Relaxed structures: IrMnSb

One point defect at a time was put into IrMnSb: Ir-on-Mn antisite; Ir vacancy; Sb interstitial. The perfect cell has 24 atoms. Its lattice was held, and the atoms relaxed.

A neutral Ir-on-Mn antisite in IrMnSb (F-43m), 24-atom cell, spin-polarized, relaxed in PBEsol (Quantum ESPRESSO):
{"group": "F-43m", "cell": {"a": 12.063}, "sites": [["Ir", "4a", 0, 0, 0], ["Ir", "16e", 0.1236, 0.1236, 0.8764], ["Ir", "16e", 0.1255, 0.1255, 0.3745], ["Mn", "4b", 0, 0, 0.5], ["Mn", "24g", 0.0006, 0.25, 0.75], ["Sb", "4c", 0.25, 0.25, 0.25], ["Sb", "4d", 0.25, 0.25, 0.75], ["Sb", "24f", 0, 0, 0.2529]]}

A neutral Ir vacancy in IrMnSb (F-43m), 24-atom cell, spin-polarized, relaxed in PBEsol (Quantum ESPRESSO):
{"group": "F-43m", "cell": {"a": 12.063}, "sites": [["Ir", "4b", 0, 0, 0.5], ["Ir", "24g", 0.0038, 0.25, 0.75], ["Mn", "16e", 0.1199, 0.1199, 0.1199], ["Mn", "16e", 0.1262, 0.1262, 0.6262], ["Sb", "16e", 0.117, 0.117, 0.883], ["Sb", "16e", 0.1262, 0.1262, 0.3738]]}

A neutral Sb interstitial in IrMnSb (F-43m), 24-atom cell, spin-polarized, relaxed in PBEsol (Quantum ESPRESSO):
{"group": "R3m", "cell": {"a": 8.53, "c": 20.894}, "sites": [["Ir", "3a", 0, 0, 0.0052], ["Ir", "3a", 0, 0, 0.5073], ["Ir", "9b", 0.0085, 0.5042, 0.0032], ["Ir", "9b", 0.1723, 0.3445, 0.8394], ["Mn", "3a", 0, 0, 0.2547], ["Mn", "3a", 0, 0, 0.8781], ["Mn", "9b", 0.0043, 0.5021, 0.3802], ["Mn", "9b", 0.1699, 0.3399, 0.2123], ["Sb", "3a", 0, 0, 0.1252], ["Sb", "3a", 0, 0, 0.3848], ["Sb", "3a", 0, 0, 0.6325], ["Sb", "9b", 0.0164, 0.5082, 0.6283], ["Sb", "9b", 0.1739, 0.3478, 0.4658]]}
